Relaxed structures from a DFT study of interstitial Mn in SnO2 (P42/mnm)

They can include metastable forms and reference structures, such as a clean host or a free molecule. Learned potentials proposed many of the starting structures, and made any amorphous part.

A periodic cell (MnO48Sn24, charge +3, atomic moments summing to 3.9 μB), relaxed in r2SCAN:
73
Lattice="9.5187 0 0 0 9.5187 0 0 0 9.6027" pbc="T T T"
Mn 2.366 0.002 0.013
Sn 9.177 0.058 0.007
O 1.355 1.539 0.01
O 6.287 1.498 0.01
O 3.319 3.296 0.01
O 8.104 3.258 0.009
Sn 4.764 4.773 0.009
Sn 9.487 4.75 0.01
O 1.413 6.227 0.01
O 6.146 6.265 0.01
O 3.378 7.983 0.011
O 7.964 8.025 0.009
Sn 5.073 9.465 0.012
O 3.699 0.805 1.449
O 1.048 8.725 1.436
Sn 7.128 2.453 1.644
O 0.939 3.901 1.621
O 5.696 3.884 1.607
O 3.796 5.62 1.622
O 8.555 5.638 1.607
Sn 7.123 7.07 1.643
O 8.524 0.926 1.669
Sn 2.401 2.52 1.658
Sn 2.336 7.002 1.656
O 5.728 8.594 1.671
Sn 0.025 0.02 3.214
O 1.456 1.487 3.171
O 6.108 1.49 3.174
O 3.374 3.269 3.244
O 8.065 3.268 3.243
Sn 9.472 4.749 3.237
Sn 4.782 4.772 3.238
O 1.358 6.255 3.24
O 6.189 6.254 3.244
O 3.278 8.034 3.171
O 8.147 8.031 3.172
Sn 4.708 9.504 3.216
O 3.753 0.866 4.812
O 8.558 0.89 4.811
Sn 7.082 2.326 4.81
Sn 2.359 2.376 4.812
O 0.94 3.851 4.812
O 5.709 3.852 4.811
O 3.792 5.672 4.811
O 8.543 5.67 4.811
Sn 2.372 7.147 4.81
Sn 7.169 7.196 4.81
O 5.693 8.631 4.811
O 0.978 8.656 4.808
Sn 0.026 0.017 6.405
O 6.104 1.491 6.449
O 3.375 3.267 6.382
O 8.062 3.268 6.378
Sn 9.47 4.75 6.385
Sn 4.78 4.773 6.385
O 1.359 6.253 6.379
O 6.187 6.255 6.378
O 8.143 8.032 6.448
Sn 4.707 9.502 6.407
O 1.454 1.488 6.452
O 3.276 8.035 6.45
O 8.523 0.928 7.949
Sn 2.398 2.52 7.966
Sn 7.127 2.452 7.979
O 0.937 3.902 8.001
O 5.696 3.885 8.015
O 3.795 5.622 8.001
O 8.555 5.639 8.015
Sn 2.332 7.003 7.965
Sn 7.122 7.07 7.979
O 5.726 8.596 7.952
O 3.682 0.795 8.187
O 1.035 8.719 8.175

A periodic cell (MnO48Sn24, charge +1), relaxed in r2SCAN:
73
Lattice="9.5187 0 0 0 9.5187 0 0 0 9.6027" pbc="T T T"
Mn 2.394 0.004 -0.001
O 6.254 1.481 0.001
O 3.362 3.31 0
Sn 4.798 4.773 0.006
O 1.418 6.215 -0.001
O 6.183 6.272 0
O 3.436 7.888 0.043
Sn 4.974 9.463 0.01
O 3.691 0.809 1.475
O 1.112 8.702 1.46
O 8.563 0.903 1.645
Sn 7.151 2.411 1.621
Sn 2.4 2.481 1.609
O 0.956 3.9 1.607
O 5.748 3.877 1.596
O 3.831 5.604 1.626
O 8.565 5.642 1.596
Sn 2.374 7.003 1.645
Sn 7.156 7.106 1.622
O 5.758 8.617 1.654
Sn 0.067 0.006 3.2
O 1.455 1.505 3.167
O 6.137 1.487 3.173
O 3.387 3.266 3.204
O 8.092 3.261 3.221
Sn 4.811 4.757 3.22
Sn 9.492 4.75 3.215
O 1.389 6.24 3.238
O 6.213 6.257 3.224
O 3.328 8.01 3.196
O 8.173 8.03 3.172
Sn 4.727 9.505 3.211
O 3.775 0.886 4.803
O 8.579 0.881 4.793
Sn 7.123 2.329 4.801
Sn 2.384 2.401 4.787
O 0.958 3.871 4.801
O 5.743 3.851 4.803
O 3.824 5.655 4.801
O 8.558 5.673 4.799
Sn 2.4 7.125 4.816
Sn 7.178 7.196 4.801
O 1.01 8.639 4.799
O 5.723 8.643 4.811
Sn 0.059 0.02 6.391
Sn 4.715 0 6.402
O 1.455 1.516 6.407
O 6.128 1.494 6.43
O 3.394 3.285 6.365
O 8.087 3.268 6.378
Sn 4.809 4.775 6.386
Sn 9.488 4.769 6.384
O 1.393 6.261 6.399
O 6.21 6.264 6.382
O 3.329 8.019 6.435
O 8.166 8.036 6.431
O 8.543 0.906 7.949
Sn 7.145 2.418 7.981
Sn 2.407 2.523 7.957
O 0.952 3.922 7.977
O 5.735 3.882 8.006
O 3.827 5.624 7.995
O 8.552 5.647 8.007
Sn 2.382 7.043 7.994
Sn 7.149 7.114 7.982
O 5.736 8.623 7.958
O 3.666 0.822 8.142
O 1.102 8.722 8.135
Sn 9.327 0.063 9.595
O 1.345 1.635 9.561
O 8.117 3.252 9.601
Sn 9.501 4.75 9.598
O 8.047 8.043 9.601

A periodic cell (MnO48Sn24, charge +1, atomic moments summing to 3.9 μB), relaxed in r2SCAN:
73
Lattice="9.5187 0 0 0 9.5187 0 0 0 9.6027" pbc="T T T"
Mn 2.38 -0.001 0.018
Sn 9.226 0.06 0.011
O 6.289 1.49 0.01
O 1.293 1.627 0.013
O 3.327 3.301 0.011
O 8.102 3.279 0.01
Sn 9.509 4.75 0.009
Sn 4.769 4.767 0.01
O 1.433 6.216 0.009
O 6.176 6.237 0.01
O 3.466 7.89 0.009
O 7.989 8.026 0.008
Sn 5.053 9.457 0.006
O 3.766 0.845 1.509
O 0.985 8.665 1.509
Sn 7.139 2.441 1.639
O 0.951 3.903 1.627
O 5.707 3.871 1.606
O 3.807 5.613 1.63
O 8.572 5.647 1.608
Sn 2.361 7.025 1.65
Sn 7.14 7.076 1.638
O 8.518 0.919 1.675
Sn 2.397 2.492 1.651
O 5.761 8.599 1.67
Sn 4.735 0.004 3.215
O 1.448 1.478 3.183
O 6.148 1.495 3.192
O 3.361 3.279 3.243
O 8.082 3.285 3.234
Sn 4.782 4.757 3.232
Sn 9.495 4.76 3.231
O 1.398 6.237 3.243
O 6.195 6.233 3.234
O 3.312 8.038 3.182
O 8.129 8.022 3.193
Sn 0.023 9.512 3.217
O 3.775 0.885 4.811
O 8.573 0.89 4.812
Sn 7.122 2.344 4.811
Sn 2.363 2.373 4.812
O 0.942 3.846 4.81
O 5.721 3.845 4.81
O 3.817 5.671 4.813
O 8.558 5.672 4.812
Sn 2.397 7.144 4.811
Sn 7.156 7.173 4.811
O 0.985 8.632 4.809
O 5.706 8.627 4.809
Sn 4.736 0.005 6.403
O 1.448 1.479 6.44
O 6.149 1.494 6.429
O 3.362 3.279 6.38
O 8.083 3.285 6.388
Sn 4.783 4.757 6.391
Sn 9.497 4.76 6.391
O 1.399 6.239 6.38
O 6.196 6.231 6.387
O 3.312 8.04 6.439
O 8.131 8.022 6.429
Sn 0.025 9.512 6.405
O 5.76 8.597 7.945
O 8.518 0.919 7.95
Sn 7.139 2.441 7.983
Sn 2.399 2.49 7.974
O 0.953 3.902 7.993
O 5.707 3.87 8.014
O 3.808 5.615 7.995
O 8.572 5.646 8.015
Sn 2.363 7.027 7.973
Sn 7.14 7.075 7.983
O 3.772 0.849 8.114
O 0.997 8.675 8.115

A periodic cell (MnO48Sn24, charge +5), relaxed in r2SCAN:
73
Lattice="9.5187 0 0 0 9.5187 0 0 0 9.6027" pbc="T T T"
Mn 2.393 0.006 0.003
Sn 9.2 0.103 0
O 1.376 1.528 0.001
O 6.277 1.48 0.001
O 8.125 3.228 0
O 3.367 3.264 0
Sn 4.817 4.769 -0.001
Sn 9.483 4.755 0
O 1.417 6.26 0
O 6.174 6.297 0
O 3.41 8 -0.001
O 8.015 8.047 0
O 3.556 0.718 1.316
O 1.225 8.803 1.317
Sn 7.137 2.451 1.635
Sn 2.406 2.553 1.649
O 0.955 3.917 1.601
O 5.725 3.892 1.6
O 3.828 5.611 1.601
O 8.575 5.633 1.599
Sn 2.375 6.976 1.649
Sn 7.165 7.072 1.636
O 8.561 0.93 1.673
O 5.741 8.595 1.678
Sn 0.026 0.061 3.235
O 1.491 1.48 3.152
O 6.098 1.485 3.151
O 3.417 3.256 3.223
O 8.079 3.255 3.235
Sn 9.487 4.741 3.227
Sn 4.814 4.787 3.228
O 1.366 6.271 3.223
O 6.225 6.268 3.236
O 3.295 8.043 3.153
O 8.204 8.039 3.151
Sn 4.755 9.466 3.237
O 3.779 0.844 4.802
O 8.549 0.91 4.803
Sn 7.075 2.344 4.802
Sn 2.409 2.379 4.801
O 0.974 3.843 4.8
O 5.72 3.861 4.801
O 3.808 5.683 4.802
O 8.581 5.665 4.802
Sn 2.373 7.147 4.801
Sn 7.227 7.183 4.802
O 5.75 8.614 4.803
O 1.002 8.683 4.801
Sn 0.029 0.059 6.37
O 1.487 1.485 6.448
O 3.417 3.254 6.379
O 8.078 3.256 6.368
Sn 9.487 4.738 6.375
Sn 4.813 4.786 6.375
O 1.367 6.269 6.379
O 6.225 6.267 6.367
Sn 4.751 9.467 6.37
O 6.097 1.486 6.452
O 3.289 8.045 6.45
O 8.206 8.038 6.452
O 8.559 0.929 7.929
O 5.743 8.592 7.924
Sn 2.408 2.549 7.953
Sn 7.136 2.451 7.968
O 0.955 3.914 8.002
O 5.727 3.893 8.003
O 3.827 5.61 8.002
O 8.578 5.633 8.003
Sn 2.374 6.975 7.954
Sn 7.166 7.071 7.967
O 3.56 0.72 8.282
O 1.223 8.807 8.285
Sn 5.108 9.411 9.601

A periodic cell (MnO48Sn24, charge +5, atomic moments summing to 3.8 μB), relaxed in r2SCAN:
73
Lattice="9.5187 0 0 0 9.5187 0 0 0 9.6027" pbc="T T T"
Mn 2.378 0.005 0
Sn 9.169 0.099 0
O 1.363 1.54 0.001
O 6.283 1.492 0
O 8.122 3.239 0
O 3.339 3.295 0
Sn 4.786 4.775 0
Sn 9.488 4.755 0
O 1.416 6.235 0.001
O 6.153 6.291 0
O 3.393 7.989 0
O 7.993 8.038 0
Sn 5.104 9.432 0
O 3.594 0.737 1.339
O 1.162 8.793 1.339
Sn 2.401 2.54 1.642
Sn 7.127 2.454 1.631
O 0.939 3.907 1.61
O 5.716 3.898 1.601
O 3.818 5.624 1.609
O 8.556 5.632 1.601
Sn 2.356 6.99 1.642
Sn 7.146 7.078 1.631
O 8.533 0.929 1.679
O 5.738 8.6 1.679
Sn 0.042 0.054 3.217
O 1.479 1.494 3.162
O 6.079 1.492 3.153
O 3.401 3.262 3.226
O 8.061 3.263 3.245
Sn 9.482 4.745 3.223
Sn 4.791 4.787 3.223
O 1.355 6.267 3.225
O 6.215 6.265 3.245
O 3.277 8.035 3.163
O 8.197 8.036 3.153
Sn 4.712 9.476 3.217
O 3.767 0.856 4.801
O 8.549 0.899 4.802
Sn 7.064 2.316 4.801
Sn 2.389 2.385 4.802
O 0.951 3.851 4.801
O 5.713 3.855 4.801
O 3.804 5.679 4.802
O 8.561 5.675 4.802
Sn 2.366 7.146 4.801
Sn 7.21 7.215 4.802
O 5.725 8.631 4.801
O 0.988 8.674 4.801
Sn 0.043 0.055 6.386
O 1.478 1.496 6.44
O 6.077 1.494 6.45
O 3.399 3.263 6.378
O 8.058 3.265 6.358
Sn 9.483 4.744 6.38
Sn 4.792 4.786 6.38
O 1.354 6.269 6.377
O 6.213 6.267 6.358
O 3.276 8.036 6.441
O 8.194 8.039 6.45
Sn 4.713 9.476 6.385
O 8.535 0.931 7.924
O 5.74 8.602 7.923
Sn 2.4 2.54 7.961
Sn 7.127 2.453 7.972
O 0.938 3.906 7.994
O 5.717 3.899 8.002
O 3.817 5.624 7.993
O 8.557 5.633 8.002
Sn 2.354 6.989 7.961
Sn 7.146 7.077 7.971
O 3.594 0.737 8.263
O 1.161 8.793 8.264

A periodic cell (MnO48Sn24, charge +2, atomic moments summing to 4.8 μB), relaxed in r2SCAN:
73
Lattice="9.5187 0 0 0 9.5187 0 0 0 9.6027" pbc="T T T"
Mn 2.364 0.002 0.015
Sn 9.211 0.06 0.01
O 6.279 1.489 0.01
O 1.284 1.626 0.013
O 3.311 3.3 0.011
O 8.088 3.28 0.01
Sn 4.755 4.77 0.01
Sn 9.495 4.753 0.01
O 1.422 6.223 0.009
O 6.162 6.243 0.01
O 3.446 7.898 0.009
O 7.97 8.034 0.009
Sn 5.038 9.462 0.007
O 3.75 0.841 1.501
O 0.972 8.673 1.505
Sn 7.125 2.444 1.638
Sn 2.382 2.495 1.648
O 0.937 3.906 1.627
O 5.689 3.873 1.606
O 3.794 5.616 1.627
O 8.561 5.652 1.606
Sn 2.35 7.027 1.647
Sn 7.125 7.08 1.638
O 8.512 0.922 1.67
O 5.738 8.601 1.667
Sn 0.009 -0.001 3.217
Sn 4.724 0.004 3.216
O 1.44 1.478 3.181
O 6.135 1.496 3.191
O 3.348 3.277 3.24
O 8.066 3.286 3.233
Sn 4.77 4.761 3.231
Sn 9.482 4.762 3.231
O 1.385 6.244 3.24
O 6.184 6.238 3.233
O 3.293 8.043 3.178
O 8.115 8.028 3.191
O 3.763 0.885 4.81
O 8.563 0.894 4.811
Sn 7.108 2.346 4.812
Sn 2.351 2.377 4.812
O 0.929 3.849 4.811
O 5.704 3.848 4.81
O 3.803 5.673 4.811
O 8.549 5.674 4.812
Sn 2.382 7.146 4.81
Sn 7.146 7.176 4.811
O 0.97 8.637 4.81
O 5.689 8.627 4.81
Sn 0.011 0 6.405
Sn 4.724 0.004 6.403
O 1.44 1.48 6.443
O 6.136 1.494 6.431
O 3.348 3.278 6.383
O 8.067 3.285 6.39
Sn 4.771 4.761 6.39
Sn 9.483 4.761 6.391
O 1.386 6.245 6.383
O 6.185 6.237 6.388
O 3.292 8.045 6.441
O 8.117 8.027 6.431
O 8.512 0.922 7.953
Sn 7.125 2.442 7.984
Sn 2.384 2.494 7.976
O 0.939 3.906 7.996
O 5.689 3.871 8.016
O 3.796 5.617 7.995
O 8.561 5.65 8.016
Sn 2.352 7.028 7.974
Sn 7.125 7.079 7.984
O 5.737 8.599 7.951
O 3.757 0.847 8.117
O 0.983 8.682 8.122

A periodic cell (MnO48Sn24, charge +4, atomic moments summing to 2.9 μB), relaxed in r2SCAN:
73
Lattice="9.5187 0 0 0 9.5187 0 0 0 9.6027" pbc="T T T"
Mn 2.369 0.001 0.009
Sn 9.155 0.089 0.009
O 1.35 1.534 0.01
O 6.276 1.489 0.01
O 8.108 3.237 0.01
O 3.327 3.286 0.01
Sn 4.778 4.768 0.01
Sn 9.474 4.754 0.01
O 1.407 6.236 0.01
O 6.143 6.286 0.01
O 3.385 7.986 0.01
O 7.975 8.034 0.01
Sn 5.098 9.433 0.009
O 3.582 0.733 1.343
O 1.153 8.789 1.344
Sn 7.117 2.454 1.645
O 0.929 3.907 1.619
O 5.702 3.892 1.608
O 3.804 5.615 1.618
O 8.549 5.631 1.607
Sn 7.132 7.069 1.645
O 8.529 0.928 1.683
Sn 2.386 2.538 1.654
Sn 2.347 6.984 1.654
O 5.722 8.594 1.684
Sn 0.018 0.053 3.235
O 1.465 1.488 3.169
O 6.072 1.485 3.16
O 3.392 3.252 3.232
O 8.052 3.258 3.248
Sn 9.463 4.742 3.238
Sn 4.787 4.78 3.238
O 1.339 6.271 3.231
O 6.197 6.265 3.248
O 3.268 8.034 3.17
O 8.178 8.037 3.159
Sn 4.713 9.469 3.235
O 3.753 0.849 4.811
O 8.532 0.901 4.811
Sn 7.053 2.329 4.811
Sn 2.376 2.382 4.811
O 0.949 3.853 4.811
O 5.7 3.855 4.811
O 3.782 5.67 4.812
O 8.55 5.667 4.812
Sn 2.355 7.14 4.811
Sn 7.197 7.194 4.81
O 5.718 8.622 4.811
O 0.979 8.673 4.81
Sn 0.019 0.053 6.387
O 3.392 3.251 6.391
O 8.052 3.258 6.375
Sn 9.463 4.741 6.385
Sn 4.788 4.78 6.384
O 1.34 6.27 6.392
O 6.198 6.265 6.374
Sn 4.714 9.47 6.387
O 1.464 1.488 6.452
O 6.071 1.486 6.463
O 3.268 8.035 6.452
O 8.178 8.037 6.462
O 8.53 0.93 7.938
O 5.723 8.595 7.937
Sn 2.387 2.538 7.968
Sn 7.118 2.453 7.978
O 0.929 3.906 8.005
O 5.702 3.892 8.015
O 3.804 5.615 8.004
O 8.549 5.631 8.015
Sn 2.348 6.984 7.968
Sn 7.133 7.069 7.978
O 3.582 0.734 8.276
O 1.153 8.79 8.278

A periodic cell (MnO96Sn48, charge +3, atomic moments summing to 3.9 μB), relaxed in r2SCAN:
145
Lattice="-9.5187 -9.5187 0 9.5187 -9.5187 0 0 -9.5187 9.6027" pbc="T T T"
O 1.363 -17.511 0
O -1.42 -15.776 0
Sn -4.75 -14.282 0
Sn -0.009 -14.274 0
Sn 4.766 -14.263 0
O -3.338 -12.78 0
O 1.45 -12.834 0
O -6.121 -11.045 0
O 3.321 -10.992 0
O -1.518 -10.94 0
Sn -4.424 -9.569 0.003
Mn -7.138 -9.519 0.001
Sn -0.011 -9.507 0
Sn 4.771 -9.53 0
O 6.277 -8.097 0
O -3.268 -7.992 0
O 1.44 -8.045 0
O -6.21 -6.221 0
O -1.452 -6.2 0
O 3.31 -6.205 0
Sn -0.006 -4.775 0
O -3.306 -3.319 0
O 1.451 -3.298 0
O -1.49 -1.527 0
O -8.453 -10.318 1.428
O -5.812 -8.712 1.439
Sn -2.406 -16.623 1.615
O -3.825 -15.177 1.597
O 0.918 -15.182 1.606
O -5.676 -13.377 1.607
O -0.933 -13.38 1.597
O 3.819 -13.377 1.608
Sn -2.352 -11.934 1.616
Sn 2.373 -11.898 1.593
Sn 7.115 -11.941 1.619
O 0.913 -10.446 1.587
O 5.708 -10.449 1.604
O -0.947 -8.588 1.604
O 3.846 -8.592 1.588
Sn -2.354 -7.096 1.62
Sn 2.387 -7.14 1.593
O -3.841 -5.678 1.603
O 0.942 -5.66 1.608
O -0.918 -3.841 1.603
O -0.954 -18.105 1.661
Sn 2.409 -16.523 1.654
Sn -7.164 -12.033 1.653
O -3.803 -10.453 1.664
O -1.388 -20.507 3.166
Sn 0.035 -19.022 3.217
O -3.326 -17.573 3.2
O 1.488 -17.571 3.175
O -6.201 -15.736 3.193
O -1.455 -15.742 3.21
O 3.354 -15.747 3.242
Sn -4.742 -14.286 3.218
Sn -0.017 -14.272 3.217
Sn 4.775 -14.259 3.211
O -8.113 -12.806 3.24
O -3.303 -12.817 3.21
O 1.442 -12.822 3.192
O 6.221 -12.813 3.225
O -6.245 -10.985 3.175
O -1.433 -10.984 3.2
O 3.31 -10.977 3.187
Sn -4.794 -9.531 3.218
Sn 0.003 -9.516 3.186
Sn 4.756 -9.522 3.187
O 1.451 -8.061 3.188
O -3.367 -8.049 3.168
O -1.46 -6.223 3.225
Sn -0.014 -4.777 3.211
Sn -2.357 -21.392 4.801
Sn 2.384 -21.414 4.831
O -3.829 -19.952 4.796
O 0.95 -19.94 4.798
O -0.929 -18.123 4.806
O 3.81 -18.135 4.799
Sn -2.401 -16.682 4.801
Sn 2.377 -16.661 4.831
O -8.588 -15.206 4.808
O -3.826 -15.204 4.808
O 0.929 -15.207 4.795
O 5.694 -15.202 4.795
O -5.689 -13.35 4.795
O -0.934 -13.354 4.808
O 8.586 -13.352 4.794
O 3.83 -13.349 4.808
Sn -2.359 -11.874 4.801
Sn 2.383 -11.896 4.771
O -3.83 -10.434 4.806
O 0.95 -10.422 4.803
O -0.928 -8.604 4.796
O 3.81 -8.617 4.805
Sn -2.4 -7.163 4.802
Sn 2.376 -7.143 4.772
Sn -0.017 -23.789 6.385
O 1.442 -22.34 6.41
O -1.433 -20.501 6.403
O 3.309 -20.495 6.415
Sn -4.794 -19.053 6.385
Sn 0.004 -19.035 6.416
Sn 4.757 -19.041 6.416
O -3.37 -17.568 6.437
O 1.45 -17.579 6.415
O 6.192 -17.573 6.402
O -6.164 -15.75 6.362
O -1.461 -15.743 6.377
O 3.318 -15.735 6.41
O 8.063 -15.74 6.392
Sn -4.745 -14.26 6.392
Sn -0.015 -14.297 6.391
Sn 4.777 -14.284 6.385
O -3.298 -12.815 6.378
O 1.407 -12.809 6.361
O 6.215 -12.815 6.392
O -1.391 -10.989 6.435
O 3.272 -10.985 6.427
Sn 0.035 -9.506 6.385
O 1.487 -8.053 6.428
O -3.805 -19.97 7.941
O 8.563 -18.103 7.938
Sn -7.113 -16.523 7.949
Sn 2.352 -12.033 7.949
O 0.917 -24.699 7.996
O -0.933 -22.898 8.006
O 3.818 -22.896 7.995
Sn -2.353 -21.452 7.987
Sn 2.373 -21.416 8.01
O 0.914 -19.964 8.015
O 5.707 -19.968 7.999
O -0.947 -18.107 7.998
O 3.846 -18.111 8.015
Sn 2.387 -16.659 8.009
Sn -2.354 -16.615 7.984
Sn 7.112 -16.622 7.987
O -3.841 -15.197 8
O 0.941 -15.179 7.995
O 5.693 -15.176 8.005
O -0.918 -13.359 7.999
O 3.842 -13.375 7.996
Sn -2.404 -11.941 7.983
O -5.824 -18.238 8.175
O 1.053 -10.326 8.164
Sn 9.184 -18.987 9.6

A periodic cell (MnO96Sn48, charge +2, atomic moments summing to 4.8 μB), relaxed in r2SCAN:
145
Lattice="-9.5187 -9.5187 0 9.5187 -9.5187 0 0 -9.5187 9.6027" pbc="T T T"
O 1.301 -17.43 0
O -1.439 -15.754 -0.001
Sn -4.753 -14.28 0
Sn -0.005 -14.276 0
O -3.319 -12.802 0
O 1.449 -12.828 0
O -6.059 -11.125 0
O -1.492 -10.951 0
O 3.311 -10.986 0
Sn -4.456 -9.572 0
Mn -7.139 -9.519 0.002
Sn 0.001 -9.511 0
Sn 4.76 -9.526 -0.001
O 1.45 -8.052 0
O 6.253 -8.086 -0.001
O -3.25 -8.013 0
O -6.209 -6.214 -0.001
O -1.451 -6.2 0
O 3.311 -6.21 0
Sn -4.751 -4.751 0
Sn -0.006 -4.768 0
O -3.306 -3.319 0
O 1.451 -3.304 0
O -1.508 -1.506 0
O -8.523 -10.365 1.49
O -5.751 -8.671 1.491
Sn -2.406 -16.628 1.614
Sn 2.392 -16.542 1.64
O -3.831 -15.187 1.597
O 0.924 -15.163 1.614
O -5.681 -13.393 1.615
O -0.927 -13.368 1.597
O 3.825 -13.372 1.604
Sn -7.15 -12.014 1.64
Sn -2.352 -11.928 1.614
Sn 2.375 -11.901 1.595
Sn 7.112 -11.93 1.618
O 0.919 -10.447 1.593
O 5.691 -10.448 1.601
O -0.93 -8.589 1.601
O 3.842 -8.591 1.593
Sn -2.35 -7.107 1.618
Sn 2.386 -7.137 1.596
O -3.836 -5.685 1.602
O 0.936 -5.666 1.605
O -0.921 -3.834 1.602
O -0.973 -18.108 1.658
O -3.785 -10.447 1.659
O -1.422 -20.502 3.18
Sn 0.029 -19.04 3.209
O -3.325 -17.574 3.203
O 1.476 -17.573 3.177
O -6.206 -15.737 3.199
O -1.457 -15.732 3.207
O 3.336 -15.739 3.232
Sn -4.743 -14.291 3.218
Sn -0.016 -14.265 3.218
Sn 4.772 -14.268 3.206
O -8.093 -12.818 3.233
O -3.3 -12.824 3.207
O 1.448 -12.819 3.199
O 6.215 -12.818 3.22
O -6.233 -10.983 3.177
O -1.433 -10.982 3.203
O 3.31 -10.976 3.189
Sn -4.787 -9.516 3.21
Sn 0.006 -9.518 3.193
Sn 4.755 -9.52 3.193
O -3.335 -8.055 3.18
O 1.451 -8.061 3.189
O -1.454 -6.22 3.22
Sn -0.011 -4.77 3.207
Sn -2.37 -21.398 4.804
Sn 2.39 -21.413 4.823
O -3.838 -19.955 4.802
O 0.948 -19.949 4.8
O -0.92 -18.12 4.8
O 3.812 -18.126 4.8
Sn -2.387 -16.677 4.798
Sn 2.371 -16.662 4.822
O -8.594 -15.205 4.805
O -3.826 -15.208 4.81
O 0.925 -15.205 4.797
O 5.692 -15.208 4.792
O -5.683 -13.352 4.797
O 3.836 -13.351 4.805
O -0.932 -13.348 4.81
O 8.587 -13.348 4.792
Sn -2.37 -11.879 4.798
Sn 2.389 -11.894 4.78
O -3.838 -10.436 4.8
O 0.948 -10.43 4.803
O -0.92 -8.601 4.802
O 3.812 -8.607 4.802
Sn -2.388 -7.159 4.804
Sn 2.371 -7.144 4.78
Sn -0.015 -23.784 6.384
O 1.449 -22.338 6.404
O -1.433 -20.501 6.399
O 3.31 -20.495 6.413
Sn -4.787 -19.035 6.392
Sn 0.006 -19.037 6.409
Sn 4.755 -19.038 6.409
O -3.336 -17.573 6.422
O 1.451 -17.58 6.413
O 6.194 -17.574 6.399
O -6.183 -15.739 6.37
O -1.453 -15.738 6.382
O 3.312 -15.737 6.403
O 8.061 -15.732 6.395
Sn -4.747 -14.268 6.396
Sn -0.01 -14.289 6.396
Sn 4.776 -14.291 6.384
O -3.304 -12.818 6.383
O 1.425 -12.817 6.37
O 6.218 -12.824 6.396
O -1.422 -10.983 6.422
O 3.285 -10.983 6.425
Sn 0.029 -9.521 6.392
O 1.475 -8.055 6.426
O -3.785 -19.967 7.943
O 8.545 -18.108 7.942
O 0.923 -24.682 7.988
O -0.927 -22.887 8.005
O 3.825 -22.89 7.998
Sn -2.352 -21.447 7.988
Sn 2.375 -21.419 8.007
O 0.919 -19.965 8.009
O 5.691 -19.967 8.001
O -0.93 -18.108 8.001
O 3.842 -18.11 8.009
Sn 2.386 -16.655 8.006
Sn -2.35 -16.625 7.984
Sn 7.113 -16.628 7.988
Sn -7.127 -16.543 7.962
O -3.836 -15.204 8
O 0.936 -15.185 7.998
O 5.687 -15.187 8.005
O -0.921 -13.352 8.001
O 3.837 -13.393 7.988
Sn 2.369 -12.013 7.963
Sn -2.407 -11.93 7.984
O -5.754 -18.191 8.113
O 0.993 -10.366 8.112
Sn 9.216 -18.983 9.602
